Relaxed structures: ZnO

Films of ZnO with (001) faces were cut to different thicknesses. Each has the bulk's composition, and bare surfaces. The in-plane lattice was held at the bulk's, and all atoms relaxed.

The (001) surface of ZnO (Fm-3m), 4.3 Å film, relaxed in PBEsol (Quantum ESPRESSO):
4
Lattice="3.0174 0 0 0 3.0174 0 0 0 15.1371" pbc="T T F"
O 0 0 6.473
Zn 1.509 1.509 6.553
Zn 0 0 8.584
O 1.509 1.509 8.664

The (001) surface of ZnO (Fm-3m), 6.4 Å film, relaxed in PBEsol (Quantum ESPRESSO):
6
Lattice="3.0174 0 0 0 3.0174 0 0 0 17.2741" pbc="T T F"
O 0 0 6.49
Zn 1.509 1.509 6.537
Zn 0 0 8.637
O 1.509 1.509 8.637
Zn 1.509 1.509 10.737
O 0 0 10.784

The (001) surface of ZnO (Fm-3m), 8.5 Å film, relaxed in PBEsol (Quantum ESPRESSO):
8
Lattice="3.0174 0 0 0 3.0174 0 0 0 19.4112" pbc="T T F"
O 0 0 6.485
Zn 1.509 1.509 6.54
Zn 0 0 8.624
O 1.509 1.509 8.648
O 0 0 10.764
Zn 1.509 1.509 10.788
Zn 0 0 12.871
O 1.509 1.509 12.927

The (001) surface of ZnO (Fm-3m), 10.7 Å film, relaxed in PBEsol (Quantum ESPRESSO):
10
Lattice="3.0174 0 0 0 3.0174 0 0 0 21.5482" pbc="T T F"
O 0 0 6.488
Zn 1.509 1.509 6.541
Zn 0 0 8.628
O 1.509 1.509 8.645
O 0 0 10.774
Zn 1.509 1.509 10.774
Zn 0 0 12.92
O 1.509 1.509 12.903
Zn 1.509 1.509 15.007
O 0 0 15.061
